Relaxed structures: Nb2CSi

Films of Nb2CSi with (11-20) faces were cut to different thicknesses. Each has the bulk's composition, and bare surfaces. Indices refer to the conventional cell of the ordered crystal (P63/mmc). The in-plane lattice was held at the bulk's, and all atoms relaxed.

The (11-20) surface of Nb2CSi (P63/mmc), 4.8 Å film, relaxed in r2SCAN:
24
Lattice="12.34 0 0 0 5.5903 0 0 0 16.1898" pbc="T T F"
Si 9.255 0.536 6.407
Si 3.085 5.055 6.407
Nb 1.029 1.001 6.574
Nb 5.141 1.001 6.574
C 0 2.795 6.603
C 6.17 2.795 6.603
Nb 7.199 4.589 6.574
Nb 11.311 4.589 6.574
C 0 0 8.095
C 6.17 0 8.095
Si 3.085 1.576 8.095
Nb 7.531 1.879 8.095
Nb 10.979 1.879 8.095
Nb 1.361 3.711 8.095
Nb 4.809 3.711 8.095
Si 9.255 4.014 8.095
Nb 1.029 1.001 9.616
Nb 5.141 1.001 9.616
C 0 2.795 9.586
C 6.17 2.795 9.586
Nb 7.199 4.589 9.616
Nb 11.311 4.589 9.616
Si 9.255 0.536 9.783
Si 3.085 5.055 9.783

The (11-20) surface of Nb2CSi (P63/mmc), 4.8 Å film, relaxed in PBEsol:
24
Lattice="12.3849 0 0 0 5.5237 0 0 0 16.1898" pbc="T T F"
Si 9.289 0.563 6.458
Si 3.096 4.961 6.458
Nb 1.047 0.988 6.586
Nb 5.146 0.988 6.586
C 0 2.762 6.606
C 6.192 2.762 6.606
Nb 7.239 4.535 6.586
Nb 11.338 4.535 6.586
C 0 0 8.095
C 6.192 0 8.095
Si 3.096 1.588 8.095
Nb 7.527 1.843 8.095
Nb 11.05 1.843 8.095
Nb 1.335 3.681 8.095
Nb 4.858 3.681 8.095
Si 9.289 3.935 8.095
Nb 1.047 0.988 9.604
Nb 5.146 0.988 9.604
C 0 2.762 9.584
C 6.192 2.762 9.584
Nb 7.239 4.535 9.604
Nb 11.338 4.535 9.604
Si 9.289 0.563 9.731
Si 3.096 4.961 9.731

The (11-20) surface of Nb2CSi (P63/mmc), 6.4 Å film, relaxed in r2SCAN:
32
Lattice="12.34 0 0 0 5.5903 0 0 0 17.7847" pbc="T T F"
Si 9.255 0.526 6.531
Si 3.085 5.065 6.531
Nb 1.031 0.996 6.553
Nb 5.139 0.996 6.553
C 0 2.795 6.589
C 6.17 2.795 6.589
Nb 7.201 4.594 6.553
Nb 11.309 4.594 6.553
Si 3.085 1.726 7.929
Si 9.255 3.864 7.929
C 0 0 8.111
C 6.17 0 8.111
Nb 7.443 1.873 8.097
Nb 11.067 1.873 8.097
Nb 1.273 3.718 8.097
Nb 4.897 3.718 8.097
Nb 1.273 0.922 9.688
Nb 4.897 0.922 9.688
C 0 2.795 9.673
C 6.17 2.795 9.673
Nb 7.443 4.668 9.688
Nb 11.067 4.668 9.688
Si 9.255 1.069 9.856
Si 3.085 4.521 9.856
C 0 0 11.195
C 6.17 0 11.195
Nb 7.201 1.799 11.232
Nb 11.309 1.799 11.232
Nb 1.031 3.792 11.232
Nb 5.139 3.792 11.232
Si 3.085 2.269 11.254
Si 9.255 3.321 11.254

The (11-20) surface of Nb2CSi (P63/mmc), 6.4 Å film, relaxed in PBEsol:
32
Lattice="12.3849 0 0 0 5.5237 0 0 0 17.7847" pbc="T T F"
Si 9.289 0.556 6.594
Nb 1.052 0.984 6.579
Nb 5.14 0.984 6.579
C 0 2.762 6.6
C 6.192 2.762 6.6
Nb 7.245 4.54 6.579
Nb 11.333 4.54 6.579
Si 3.096 4.968 6.594
Si 3.096 1.731 7.953
Si 9.289 3.792 7.953
C 0 0 8.113
C 6.192 0 8.113
Nb 7.449 1.845 8.108
Nb 11.129 1.845 8.108
Nb 1.256 3.679 8.108
Nb 4.936 3.679 8.108
Nb 1.256 0.917 9.676
Nb 4.936 0.917 9.676
C 0 2.762 9.672
C 6.192 2.762 9.672
Nb 7.449 4.606 9.676
Nb 11.129 4.606 9.676
Si 9.289 1.03 9.831
Si 3.096 4.493 9.831
C 0 0 11.185
C 6.192 0 11.185
Nb 7.245 1.778 11.206
Nb 11.333 1.778 11.206
Si 3.096 2.206 11.191
Si 9.289 3.318 11.191
Nb 1.052 3.746 11.206
Nb 5.14 3.746 11.206

The (11-20) surface of Nb2CSi (P63/mmc), 8.0 Å film, relaxed in r2SCAN:
40
Lattice="12.34 0 0 0 5.5903 0 0 0 19.3796" pbc="T T F"
Si 9.255 0.549 6.501
Nb 1.05 1 6.543
Nb 5.12 1 6.543
Nb 7.22 4.591 6.543
Nb 11.29 4.591 6.543
Si 3.085 5.041 6.501
C 0 2.795 6.588
C 6.17 2.795 6.588
Si 3.085 1.734 7.953
Si 9.255 3.856 7.953
C 0 0 8.072
C 6.17 0 8.072
Nb 7.454 1.877 8.082
Nb 11.056 1.877 8.082
Nb 1.284 3.713 8.082
Nb 4.886 3.713 8.082
Nb 1.159 0.935 9.69
Nb 5.011 0.935 9.69
Si 9.255 0.889 9.69
C 0 2.795 9.69
C 6.17 2.795 9.69
Si 3.085 4.702 9.69
Nb 7.329 4.655 9.69
Nb 11.181 4.655 9.69
C 0 0 11.307
C 6.17 0 11.307
Nb 7.454 1.877 11.297
Nb 11.056 1.877 11.297
Nb 1.284 3.713 11.297
Nb 4.886 3.713 11.297
Si 3.085 1.734 11.426
Si 9.255 3.856 11.426
Nb 1.05 1 12.837
Nb 5.12 1 12.837
C 0 2.795 12.791
C 6.17 2.795 12.791
Nb 7.22 4.591 12.837
Nb 11.29 4.591 12.837
Si 9.255 0.549 12.879
Si 3.085 5.041 12.879

The (11-20) surface of Nb2CSi (P63/mmc), 8.0 Å film, relaxed in PBEsol:
40
Lattice="12.3849 0 0 0 5.5237 0 0 0 19.3796" pbc="T T F"
Si 9.289 0.58 6.569
Nb 1.074 0.99 6.581
Nb 5.119 0.99 6.581
C 0 2.762 6.606
C 6.192 2.762 6.606
Nb 7.266 4.534 6.581
Nb 11.311 4.534 6.581
Si 3.096 4.943 6.569
Si 3.096 1.733 7.983
Si 9.289 3.791 7.983
C 0 0 8.087
C 6.192 0 8.087
Nb 7.459 1.849 8.104
Nb 11.118 1.849 8.104
Nb 1.267 3.675 8.104
Nb 4.926 3.675 8.104
Nb 1.154 0.928 9.69
Nb 5.039 0.928 9.69
Si 9.289 0.879 9.69
C 0 2.762 9.69
C 6.192 2.762 9.69
Si 3.096 4.644 9.69
Nb 7.346 4.595 9.69
Nb 11.231 4.595 9.69
C 0 0 11.293
C 6.192 0 11.293
Nb 7.459 1.849 11.276
Nb 11.118 1.849 11.276
Nb 1.267 3.675 11.276
Nb 4.926 3.675 11.276
Si 3.096 1.733 11.397
Si 9.289 3.791 11.397
Si 9.289 0.58 12.81
Nb 1.074 0.99 12.799
Nb 5.119 0.99 12.799
C 0 2.762 12.774
C 6.192 2.762 12.774
Nb 7.266 4.534 12.799
Nb 11.311 4.534 12.799
Si 3.096 4.943 12.81
